Relaxed structures: Zr3Cr2N5

Films of Zr3Cr2N5 with (100) faces were cut to different thicknesses. Each has the bulk's composition, and bare surfaces. Indices refer to the conventional cell of the ordered crystal (C2/m). On the cubic axes of the simpler crystal in which Cr and Zr aren't told apart, (100) is of the type {211}. The in-plane lattice was held at the bulk's, and all atoms relaxed.

The (100) surface of Zr3Cr2N5 (C2/m), 4.4 Å film, spin-polarized, relaxed in PBEsol:
10
Lattice="7.6318 0 0 0 3.1344 0 0 0 16.6152" pbc="T T F"
N 3.688 1.567 6.553
Zr 4.839 0 7.052
Cr 7.53 1.567 7.096
N 0.937 0 7.557
Zr 2.413 1.567 8.308
N 6.228 1.567 8.308
N 3.888 0 9.058
Cr 4.926 1.567 9.519
Zr 7.618 0 9.563
N 1.137 1.567 10.062

The (100) surface of Zr3Cr2N5 (C2/m), 8.8 Å film, spin-polarized, relaxed in PBEsol:
20
Lattice="7.6318 0 0 0 3.1344 0 0 0 20.9948" pbc="T T F"
N 3.818 1.567 6.655
Cr 0.008 1.567 6.837
Zr 4.941 0 7.25
N 1.083 0 7.318
Zr 2.437 1.567 8.181
N 6.226 1.567 8.291
N 3.743 0 9.236
Zr 7.459 0 9.181
N 1.184 1.567 10.085
Cr 4.886 1.567 10.061
Cr 2.352 0 10.934
N 6.054 0 10.91
N 3.495 1.567 11.759
Zr 7.411 1.567 11.814
N 1.012 0 12.704
Zr 4.8 0 12.813
Zr 2.297 1.567 13.745
N 6.155 1.567 13.677
Cr 7.23 0 14.158
N 3.42 0 14.34

The (100) surface of Zr3Cr2N5 (C2/m), 8.8 Å film, spin-polarized, relaxed in r2SCAN:
20
Lattice="7.7207 0 0 0 3.1394 0 0 0 20.9948" pbc="T T F"
Cr 0.075 1.57 6.585
N 3.876 1.57 6.632
Zr 5.004 0 7.21
N 1.119 0 7.333
Zr 2.467 1.57 8.14
N 6.252 1.57 8.341
Zr 7.526 0 9.133
N 3.784 0 9.2
N 1.167 1.57 10.055
Cr 4.948 1.57 10.058
Cr 2.375 0 10.937
N 6.155 0 10.94
N 3.538 1.57 11.795
Zr 7.517 1.57 11.862
N 1.07 0 12.654
Zr 4.855 0 12.855
N 6.203 1.57 13.662
Zr 2.318 1.57 13.784
N 3.446 0 14.363
Cr 7.247 0 14.41

The (100) surface of Zr3Cr2N5 (C2/m), 13.1 Å film, spin-polarized, relaxed in PBEsol:
30
Lattice="7.6318 0 0 0 3.1344 0 0 0 25.3743" pbc="T T F"
N 3.81 1.567 6.642
Cr 7.629 1.567 6.844
Zr 4.938 0 7.232
N 1.076 0 7.314
Zr 2.433 1.567 8.166
N 6.217 1.567 8.291
N 3.75 0 9.222
Zr 7.451 0 9.176
Cr 4.884 1.567 10.042
N 1.173 1.567 10.097
Cr 2.348 0 10.901
N 6.076 0 10.897
N 3.55 1.567 11.656
Zr 7.398 1.567 11.845
N 1.009 0 12.687
Zr 4.825 0 12.687
Zr 2.253 1.567 13.529
N 6.101 1.567 13.718
N 3.575 0 14.477
Cr 7.303 0 14.474
N 0.845 1.567 15.278
Cr 4.767 1.567 15.332
Zr 2.2 0 16.199
N 5.9 0 16.152
N 3.433 1.567 17.083
Zr 7.217 1.567 17.208
N 0.942 0 18.06
Zr 4.712 0 18.142
Cr 2.022 1.567 18.531
N 5.84 1.567 18.732

The (100) surface of Zr3Cr2N5 (C2/m), 13.1 Å film, spin-polarized, relaxed in r2SCAN:
30
Lattice="7.7207 0 0 0 3.1394 0 0 0 25.3743" pbc="T T F"
Cr 0.017 1.57 6.568
N 3.846 1.57 6.578
Zr 4.986 0 7.139
N 1.088 0 7.286
Zr 2.436 1.57 8.073
N 6.224 1.57 8.282
Zr 7.488 0 9.078
N 3.736 0 9.179
N 1.154 1.57 10.028
Cr 4.911 1.57 9.998
Cr 2.378 0 10.856
N 6.141 0 10.874
N 3.566 1.57 11.68
Zr 7.499 1.57 11.815
N 1.021 0 12.687
Zr 4.881 0 12.687
Zr 2.264 1.57 13.56
N 6.197 1.57 13.694
N 3.622 0 14.5
Cr 7.385 0 14.518
N 0.888 1.57 15.347
Cr 4.852 1.57 15.376
N 6.027 0 16.196
Zr 2.275 0 16.296
N 3.539 1.57 17.092
Zr 7.327 1.57 17.301
N 0.954 0 18.088
Zr 4.777 0 18.236
Cr 2.025 1.57 18.807
N 5.917 1.57 18.796

The (100) surface of Zr3Cr2N5 (C2/m), 17.5 Å film, spin-polarized, relaxed in PBEsol:
40
Lattice="7.6318 0 0 0 3.1344 0 0 0 29.7539" pbc="T T F"
N 3.818 1.567 6.645
Cr 0.001 1.567 6.859
Zr 4.945 0 7.232
N 1.081 0 7.301
Zr 2.435 1.567 8.168
N 6.217 1.567 8.303
N 3.754 0 9.228
Zr 7.465 0 9.167
Cr 4.886 1.567 10.044
N 1.184 1.567 10.103
Cr 2.349 0 10.891
N 6.081 0 10.896
N 3.559 1.567 11.652
Zr 7.404 1.567 11.839
N 1.016 0 12.685
Zr 4.826 0 12.681
Zr 2.261 1.567 13.518
N 6.112 1.567 13.701
N 3.563 0 14.498
Cr 7.309 0 14.476
N 0.868 1.567 15.256
Cr 4.754 1.567 15.278
N 5.951 0 16.053
Zr 2.171 0 16.236
N 3.415 1.567 17.069
Zr 7.237 1.567 17.073
Zr 4.659 0 17.915
N 0.873 0 18.102
Cr 2.082 1.567 18.863
N 5.982 1.567 18.858
N 3.247 0 19.651
Cr 7.177 0 19.71
N 0.677 1.567 20.526
Zr 4.598 1.567 20.587
N 5.846 0 21.451
Zr 1.996 0 21.586
N 3.35 1.567 22.453
Zr 7.118 1.567 22.521
Cr 4.43 0 22.895
N 0.614 0 23.109

The (100) surface of Zr3Cr2N5 (C2/m), 17.5 Å film, spin-polarized, relaxed in r2SCAN:
40
Lattice="7.7207 0 0 0 3.1394 0 0 0 29.7539" pbc="T T F"
Cr 0.055 1.57 6.463
N 3.859 1.57 6.485
Zr 4.994 0 7.055
N 1.103 0 7.207
Zr 2.458 1.57 7.995
N 6.245 1.57 8.191
Zr 7.502 0 8.999
N 3.776 0 9.051
N 1.155 1.57 9.938
Cr 4.927 1.57 9.909
Cr 2.373 0 10.786
N 6.145 0 10.798
N 3.574 1.57 11.608
Zr 7.514 1.57 11.74
N 1.075 0 12.554
Zr 4.88 0 12.611
Zr 2.257 1.57 13.503
N 6.189 1.57 13.607
N 3.605 0 14.474
Cr 7.345 0 14.456
N 0.878 1.57 15.28
Cr 4.858 1.57 15.298
N 6.015 0 16.147
Zr 2.226 0 16.251
Zr 7.324 1.57 17.143
N 3.408 1.57 17.2
Zr 4.69 0 18.014
N 0.909 0 18.146
Cr 2.11 1.57 18.968
N 6.058 1.57 18.956
N 3.328 0 19.816
Cr 7.276 0 19.844
N 0.707 1.57 20.703
Zr 4.702 1.57 20.755
N 5.958 0 21.563
Zr 2.025 0 21.759
N 3.38 1.57 22.547
Zr 7.209 1.57 22.699
N 0.624 0 23.268
Cr 4.428 0 23.291
